Relaxed structures: Ba2SrTi3O9

A uniaxial stress strained Ba2SrTi3O9 along [11-20]. Positive strain is tensile. Indices refer to the conventional cell of the ordered crystal (P-3m1). On the cubic axes of the simpler crystal in which Sr and Ba aren't told apart, [11-20] is of the type <110>. The atoms and the rest of the lattice relaxed, so that the only stress is the imposed one.

Ba2SrTi3O9 (P-3m1), -1% uniaxial strain along [11-20], relaxed in PBE (VASP):
{"group": "C2/m", "cell": {"a": 9.835, "b": 5.607, "c": 6.944, "beta": 90.08}, "sites": [["Ba", "4i", 0.1667, 0.5, 0.3332], ["O", "2b", 0, 0.5, 0], ["O", "4e", 0.25, 0.25, 0], ["O", "4i", 0.1652, 0, 0.3299], ["O", "8j", 0.0826, 0.2479, 0.6702], ["Sr", "2a", 0, 0, 0], ["Ti", "2c", 0, 0, 0.5], ["Ti", "4i", 0.1666, 0.5, 0.8351]]}

Ba2SrTi3O9 (P-3m1), -2% uniaxial strain along [11-20], relaxed in PBE (VASP):
{"group": "C2/m", "cell": {"a": 9.861, "b": 5.551, "c": 6.959, "beta": 90.15}, "sites": [["Ba", "4i", 0.1667, 0.5, 0.3332], ["O", "2b", 0, 0.5, 0], ["O", "4e", 0.25, 0.25, 0], ["O", "4i", 0.1651, 0, 0.33], ["O", "8j", 0.0826, 0.248, 0.6702], ["Sr", "2a", 0, 0, 0], ["Ti", "2c", 0, 0, 0.5], ["Ti", "4i", 0.1664, 0.5, 0.8351]]}

Ba2SrTi3O9 (P-3m1), -3% uniaxial strain along [11-20], relaxed in PBE (VASP):
{"group": "C2/m", "cell": {"a": 9.888, "b": 5.494, "c": 6.975, "beta": 90.21}, "sites": [["Ba", "4i", 0.1667, 0.5, 0.3331], ["O", "2b", 0, 0.5, 0], ["O", "4e", 0.25, 0.25, 0], ["O", "4i", 0.1651, 0, 0.3302], ["O", "8j", 0.0826, 0.248, 0.6702], ["Sr", "2a", 0, 0, 0], ["Ti", "2c", 0, 0, 0.5], ["Ti", "4i", 0.1663, 0.5, 0.8351]]}

Ba2SrTi3O9 (P-3m1), -3% uniaxial strain along [11-20], other dimensions held, relaxed in PBE (VASP):
{"group": "C2/m", "cell": {"a": 9.81, "b": 5.494, "c": 6.929, "beta": 90.0}, "sites": [["Ba", "4i", 0.1667, 0.5, 0.3333], ["O", "2b", 0, 0.5, 0], ["O", "4e", 0.25, 0.25, 0], ["O", "4i", 0.1652, 0, 0.3301], ["O", "8j", 0.0825, 0.2479, 0.6704], ["Sr", "2a", 0, 0, 0], ["Ti", "2c", 0, 0, 0.5], ["Ti", "4i", 0.1664, 0.5, 0.8351]]}
